Trigonal Cu3Fe2VO6 from first principles

The starting structure is Materials Project mp-1216357.

VASP relaxed the atoms and the lattice in PBE+U, with PBE PAW potentials (O, V_pv, Fe_pv, Cu), a 520 eV cutoff, Gaussian smearing of 0.05 eV, U = 3.25 eV on V d, U = 5.3 eV on Fe d and 9×9×1 k-points along the computed cell's own vectors. r2SCAN was run once at that geometry, with no U, from the same starting spins. The spins are collinear and spin–orbit coupling is left out, so no moment has an orbital part. An atom's moment is the part within a sphere round it, so the atoms' moments needn't add up to the cell's. In a test, such moments on V to Ni lay typically 0.2 to 0.4 μB from measured ordered moments. In a test, a search of spin orders like the one below ended with antiparallel spins for three in four known antiferromagnets, and with parallel ones for seven in eight ferromagnets.

Computing times, on virtual CPUs of a shared server
Method | k-points | Work | Runs | Total CPU time
PBE+U (VASP) | 9×9×1 | 1 cell of 24 atoms, relaxed | 8 | 11 h
r2SCAN (VASP) | 9×9×1 | 1 cell of 24 atoms, fixed geometry | 1 | 90 min
A total includes any relaxation, mostly from another method's geometry, and further runs for band edges, spin states, other properties or references, whose cells and meshes can differ.

The PBE+U formation energy is against the pure elements, each relaxed by the same method but with no U on V or Fe. It includes the fitted corrections of Wang et al. (2021) that the Materials Project uses: −0.687 eV for each O, −1.700 eV for each V and −2.256 eV for each Fe. In a test on known compounds, such values lay typically 0.05 eV per atom from measured enthalpies, and over 0.18 in one case of ten. It doesn't show whether the crystal is stable against other compounds.

Property | Method and value
Net spin moment of the 24-atom cell | PBE+U gives 0.00 μB, r2SCAN gives 0.00 μB
Formation energy | PBE+U gives −1.499 eV/atom
Volume | PBE+U gives 11.87 Å³ per atom

In PBE+U the state given has antiparallel spins that cancel, and a gap at the computed k-points. Its spins started with sizes of 3 μB on V and 5 μB on Fe. The cell was doubled to hold this order. The crystal was first relaxed from a start with parallel spins, and two other patterns of signs were then tried at that geometry. The lower lay 155 meV per atom of Fe or V below the first state, so it was relaxed in its turn and is the one given. The first had parallel spins, with a net moment of 24.00 μB for this cell. An order that wasn't tried may lie lower. The relaxation kept the symmetry of the atoms and their starting spins. Any distortions of under 0.02 Å were then averaged out.

The crystal is trigonal (P-3m1). Its 24-atom cell in POSCAR format:
Cu3Fe2VO6
1.0
3.0857 0 0
-1.5428 2.6723 0
0 0 34.5421
O V Fe Cu
12 2 4 6
Direct
0.6667 0.3333 0.3631
0.3333 0.6667 0.0297
0 0 0.1965
0 0 0.3035
0.6667 0.3333 0.4703
0.3333 0.6667 0.1369
0.6667 0.3333 0.8631
0.3333 0.6667 0.5297
0 0 0.6965
0 0 0.8035
0.6667 0.3333 0.9703
0.3333 0.6667 0.6369
0 0 0
0 0 0.5
0.6667 0.3333 0.1667
0.3333 0.6667 0.3333
0.6667 0.3333 0.6667
0.3333 0.6667 0.8333
0 0 0.25
0.6667 0.3333 0.4167
0.3333 0.6667 0.0833
0 0 0.75
0.6667 0.3333 0.9167
0.3333 0.6667 0.5833

Spin moments in μB, in the same order of atoms:
PBE+U: −0.24 0.00 0.23 −0.23 0.00 0.24 0.24 0.00 −0.23 0.23 0.00 −0.24 1.90 −1.90 4.29 −4.29 −4.29 4.29 0.00 −0.05 0.05 0.00 0.05 −0.05
r2SCAN: −0.29 0.00 0.29 −0.29 0.00 0.29 0.29 0.00 −0.29 0.29 0.00 −0.29 1.83 −1.83 4.12 −4.12 −4.12 4.12 0.00 −0.06 0.06 0.00 0.06 −0.06